Relaxed structures: W2Mn3Si

In W2Mn3Si, the spins of the Mn atoms were started parallel, alternating in sign from one plane of Mn to the next, or absent. Indices refer to the conventional cell of the ordered crystal (P63/mmc). The atoms, the lattice and the sizes of the moments relaxed in each state.

W2Mn3Si (P63/mmc), spins ferromagnetic, relaxed in PBEsol (GPAW):
{"group": "P6_3/mmc", "cell": {"a": 4.734, "c": 7.648}, "sites": [["Mn", "6h", 0.1718, 0.3436, 0.25], ["Si", "2a", 0, 0, 0], ["W", "4f", "1/3", "2/3", 0.5633]]}

W2Mn3Si (P63/mmc), spins ferromagnetic, relaxed in AM05 (VASP):
{"group": "P6_3/mmc", "cell": {"a": 4.707, "c": 7.623}, "sites": [["Mn", "6h", 0.1721, 0.3443, 0.25], ["Si", "2a", 0, 0, 0], ["W", "4f", "1/3", "2/3", 0.5631]]}

W2Mn3Si (P63/mmc), spins alternating (0001) planes, relaxed in PBEsol (GPAW):
{"group": "P6_3/mmc", "cell": {"a": 4.737, "c": 7.645}, "sites": [["Mn", "6h", 0.1715, 0.343, 0.25], ["Si", "2a", 0, 0, 0], ["W", "4f", "1/3", "2/3", 0.5626]]}

W2Mn3Si (P63/mmc), spins alternating (0001) planes, relaxed in AM05 (VASP):
{"group": "P6_3/mmc", "cell": {"a": 4.71, "c": 7.614}, "sites": [["Mn", "6h", 0.1718, 0.3436, 0.25], ["Si", "2a", 0, 0, 0], ["W", "4f", "1/3", "2/3", 0.5623]]}

W2Mn3Si (P63/mmc), no spin, relaxed in PBEsol (GPAW):
{"group": "P6_3/mmc", "cell": {"a": 4.711, "c": 7.636}, "sites": [["Mn", "6h", 0.1707, 0.3415, 0.25], ["Si", "2a", 0, 0, 0], ["W", "4f", "1/3", "2/3", 0.5611]]}

W2Mn3Si (P63/mmc), no spin, relaxed in AM05 (VASP):
{"group": "P6_3/mmc", "cell": {"a": 4.683, "c": 7.613}, "sites": [["Mn", "6h", 0.1711, 0.3422, 0.25], ["Si", "2a", 0, 0, 0], ["W", "4f", "1/3", "2/3", 0.5608]]}
